Trigonal TiCrO2 from first principles

TiCrO2 was derived from TiCrS2 (P-3m1) by replacing S by O.

Quantum ESPRESSO relaxed the cell in PBE, with PseudoDojo 0.4.1 norm-conserving PBE pseudopotentials, cutoffs of 90 Ry for the orbitals and 360 Ry for the density, and Gaussian smearing of 0.1 eV. That geometry also served for PBEsol (VASP).

Computing times, on virtual CPUs of a shared server
Method | k-points | One run
PBE (Quantum ESPRESSO) | 16×16×8 | 4.4 min on 8 CPUs
PBEsol (VASP) | 16×16×8 | not given
One run is the wall time to compute the 4-atom cell from scratch, at fixed geometry with those k-points, plus any analysis of its bands, orbitals and charges, which differs between methods.

A machine-learned potential finds that this structure, once disturbed, distorts and gains at least 8 meV per atom. Relaxed with PBE (VASP) in place of PBE (Quantum ESPRESSO), this cell has proportions that differ by 5%, so its geometry is uncertain. The density of states is a broadened average over interpolated bands, and can be 20% or more from the value at the Fermi level itself. PBE often misses the gap of magnetic compounds like this one. The Fermi velocity is from interpolated bands, which at times puts it 10 to 20% too low. The spins were started parallel, and another order may lie lower.

The crystal is trigonal (P-3m1). Its primitive cell in POSCAR format:
TiCrO2
1.0
2.9525 0 0
-1.4763 2.557 0
0 0 5.4624
O Ti Cr
2 1 1
Direct
0.3333 0.6667 0.2354
0.6667 0.3333 0.7646
0 0 0
0 0 0.5

Property | PBE | PBEsol
Formation energy (eV/atom) | −1.669 | n/a
Spin moment per atom (μB) | 1.02 | 0.99
Volume per atom (Å³) | 10.31 | n/a
Density of states at E_F (states/eV per atom) | 0.63 | 0.81
Mean Fermi velocity (10⁵ m/s) | 2.0 | 1.8

It has no band gap in PBE, and the states at the Fermi level are mainly Cr d and Ti d. In VASP, PBE converged to another spin state.